Relaxed structures: CsKSb2O4

In CsKSb2O4, every Sb atom was replaced by P, As or Bi. Each began in the structure of CsKSb2O4, and the atoms and the lattice relaxed within its symmetry.

CsKSb2O4 (C2), relaxed in r2SCAN (our DFT code):
{"group": "C2", "cell": {"a": 7.875, "b": 9.973, "c": 5.555, "beta": 123.79}, "sites": [["Cs", "2a", 0, 0.8434, 0], ["K", "2b", 0, 0.118, 0.5], ["O", "4c", 0.1814, 0.5463, 0.9632], ["O", "4c", 0.1815, 0.4675, 0.4586], ["Sb", "2a", 0, 0.4238, 0], ["Sb", "2b", 0, 0.5872, 0.5]]}

CsKSb2O4 (C2), relaxed in PBEsol (our DFT code):
{"group": "C2", "cell": {"a": 7.865, "b": 9.769, "c": 5.574, "beta": 124.13}, "sites": [["Cs", "2a", 0, 0.8434, 0], ["K", "2b", 0, 0.1186, 0.5], ["O", "4c", 0.1842, 0.466, 0.4609], ["O", "4c", 0.1842, 0.5475, 0.9654], ["Sb", "2a", 0, 0.4223, 0], ["Sb", "2b", 0, 0.5886, 0.5]]}

CsKSb2O4 (C2), relaxed in LDA (CP2K) (doubtful: it relaxed to a cell whose proportions differ from the given one's by over 8%):
{"group": "C2", "cell": {"a": 7.854, "b": 9.063, "c": 5.617, "beta": 124.26}, "sites": [["Cs", "2a", 0, 0.8478, 0], ["K", "2b", 0, 0.124, 0.5], ["O", "4c", 0.1839, 0.4604, 0.4584], ["O", "4c", 0.1856, 0.55, 0.9663], ["Sb", "2a", 0, 0.4138, 0], ["Sb", "2b", 0, 0.5936, 0.5]]}

CsKP2O4 (C2), unstable to distortion according to a learned potential, relaxed in PBEsol (our DFT code) (doubtful: two programs disagree under PBEsol):
{"group": "C2", "cell": {"a": 7.03, "b": 9.826, "c": 4.889, "beta": 117.78}, "sites": [["Cs", "2a", 0, 0.8299, 0], ["K", "2b", 0, 0.1464, 0.5], ["O", "4c", 0.1674, 0.4665, 0.4462], ["O", "4c", 0.1685, 0.5417, 0.9496], ["P", "2a", 0, 0.4437, 0], ["P", "2b", 0, 0.5636, 0.5]]}

CsKP2O4 (C2), unstable to distortion according to a learned potential, relaxed in LDA (CP2K):
{"group": "C2", "cell": {"a": 6.999, "b": 9.471, "c": 4.836, "beta": 118.0}, "sites": [["Cs", "2a", 0, 0.832, 0], ["K", "2b", 0, 0.1507, 0.5], ["O", "4c", 0.1667, 0.4645, 0.4433], ["O", "4c", 0.1682, 0.5415, 0.9479], ["P", "2a", 0, 0.4394, 0], ["P", "2b", 0, 0.5659, 0.5]]}

CsKAs2O4 (C2), unstable to distortion according to a learned potential, relaxed in PBEsol (our DFT code) (doubtful: two programs disagree under PBEsol):
{"group": "C2", "cell": {"a": 7.426, "b": 9.565, "c": 5.255, "beta": 120.66}, "sites": [["As", "2a", 0, 0.4343, 0], ["As", "2b", 0, 0.5737, 0.5], ["Cs", "2a", 0, 0.8382, 0], ["K", "2b", 0, 0.1356, 0.5], ["O", "4c", 0.174, 0.4606, 0.4561], ["O", "4c", 0.176, 0.5486, 0.9613]]}

CsKAs2O4 (C2), unstable to distortion according to a learned potential, relaxed in LDA (CP2K):
{"group": "C2", "cell": {"a": 7.369, "b": 9.068, "c": 5.214, "beta": 120.42}, "sites": [["As", "2a", 0, 0.4277, 0], ["As", "2b", 0, 0.5767, 0.5], ["Cs", "2a", 0, 0.8411, 0], ["K", "2b", 0, 0.144, 0.5], ["O", "4c", 0.1736, 0.4563, 0.4525], ["O", "4c", 0.1767, 0.5489, 0.9596]]}

CsKBi2O4 (C2), relaxed in PBEsol (our DFT code):
{"group": "C2", "cell": {"a": 8.064, "b": 8.803, "c": 5.969, "beta": 124.27}, "sites": [["Bi", "2a", 0, 0.4082, 0], ["Bi", "2b", 0, 0.5958, 0.5], ["Cs", "2a", 0, 0.8577, 0], ["K", "2b", 0, 0.1262, 0.5], ["O", "4c", 0.1847, 0.4472, 0.4619], ["O", "4c", 0.1878, 0.5589, 0.9705]]}

CsKBi2O4 (C2), relaxed in LDA (CP2K):
{"group": "C2", "cell": {"a": 8.051, "b": 8.297, "c": 5.98, "beta": 124.31}, "sites": [["Bi", "2a", 0, 0.4005, 0], ["Bi", "2b", 0, 0.5999, 0.5], ["Cs", "2a", 0, 0.8654, 0], ["K", "2b", 0, 0.1293, 0.5], ["O", "4c", 0.1844, 0.4411, 0.459], ["O", "4c", 0.1884, 0.5614, 0.97]]}

CsKAs2O4 (C2), held on the lattice of CsKSb2O4, relaxed in r2SCAN (our DFT code):
{"group": "C2", "cell": {"a": 7.875, "b": 9.978, "c": 5.555, "beta": 123.79}, "sites": [["As", "2a", 0, 0.4439, 0], ["As", "2b", 0, 0.5676, 0.5], ["Cs", "2a", 0, 0.8365, 0], ["K", "2b", 0, 0.1258, 0.5], ["O", "4c", 0.1671, 0.4629, 0.4684], ["O", "4c", 0.1707, 0.5503, 0.9773]]}

CsKAs2O4 (C2), held on the lattice of CsKSb2O4, relaxed in PBEsol (our DFT code):
{"group": "C2", "cell": {"a": 7.865, "b": 9.769, "c": 5.574, "beta": 124.13}, "sites": [["As", "2a", 0, 0.4428, 0], ["As", "2b", 0, 0.5678, 0.5], ["Cs", "2a", 0, 0.8378, 0], ["K", "2b", 0, 0.1276, 0.5], ["O", "4c", 0.1687, 0.4598, 0.4677], ["O", "4c", 0.1726, 0.5522, 0.9766]]}

CsKAs2O4 (C2), held on the lattice of CsKSb2O4, relaxed in LDA (CP2K) (doubtful: it relaxed to a cell whose proportions differ from the given one's by over 8%):
{"group": "C2", "cell": {"a": 7.854, "b": 9.065, "c": 5.616, "beta": 124.26}, "sites": [["As", "2a", 0, 0.4344, 0], ["As", "2b", 0, 0.568, 0.5], ["Cs", "2a", 0, 0.8455, 0], ["K", "2b", 0, 0.1483, 0.5], ["O", "4c", 0.1643, 0.4495, 0.4613], ["O", "4c", 0.1741, 0.5524, 0.9775]]}
